SrPdCoAl5 (Imm2)

SrPdCoAl5 was derived from SrPdNiAl5 (Imm2) by replacing Ni by Co.

Method
r2SCAN: meta-GGA DFT (our DFT code), gave the structure
PBEsol: plane-wave DFT (our DFT code), relaxed for itself
PET-OMat-S: machine-learned potential, relaxed for itself

Computing times, on virtual CPUs of a shared AMD EPYC server
Method | k-points | One run
r2SCAN (our DFT code) | 11×11×11 | 3.3 min on 1 CPU
PBEsol (our DFT code) | 11×11×11 | 2.1 min on 1 CPU
HLE17 (VASP) | 11×11×11 | not given
r2SCAN+rVV10 (our DFT code) | 11×11×11 | 2.7 min on 1 CPU
PET-OMat-S | n/a | under 1 s on 1 CPU
One run is the wall time to compute the 8-atom cell from scratch, at fixed geometry with those k-points, plus any analysis of its bands, orbitals and charges, which differs between methods.

The properties listed below are for a state with no moment on Co. The density of states is a broadened average over interpolated bands, and can be 20% or more from the value at the Fermi level itself.

Properties
Property | Method and value
Formation energy (eV/atom) | r2SCAN gives −0.498, PBEsol gives −0.506, PET-OMat-S gives −0.493
Volume per atom (Å³) | r2SCAN gives 18.19, PBEsol gives 17.90, PET-OMat-S gives 18.50
Bulk modulus (GPa) | r2SCAN gives 78, PBEsol gives 80, PET-OMat-S gives 70
Density of states at E_F (states/eV per atom) | r2SCAN gives 0.45, PBEsol gives 0.48
Shear modulus (GPa) | r2SCAN gives 46, PBEsol gives 44, PET-OMat-S gives 39

It has no band gap in r2SCAN. RPA@r2SCAN in the program VASP has no result, as it didn't converge within the allowed steps.

Stability
At 0 K, PBEsol finds no imaginary vibration at the zone centre.

Structure
The crystal is orthorhombic (Imm2). Its primitive cell in POSCAR format:
SrPdCoAl5
1.0
-2.0261 3.6126 4.9703
2.0261 -3.6126 4.9703
2.0261 3.6126 -4.9703
Al Co Sr Pd
5 1 1 1
Direct
0.4911 0.9911 0.5
0.5116 0.332 0.1796
0.1524 0.332 0.8204
0.8576 0.6589 0.1987
0.4602 0.6589 0.8013
0.2655 0.7655 0.5
0.9983 0.9983 0
0.7319 0.2319 0.5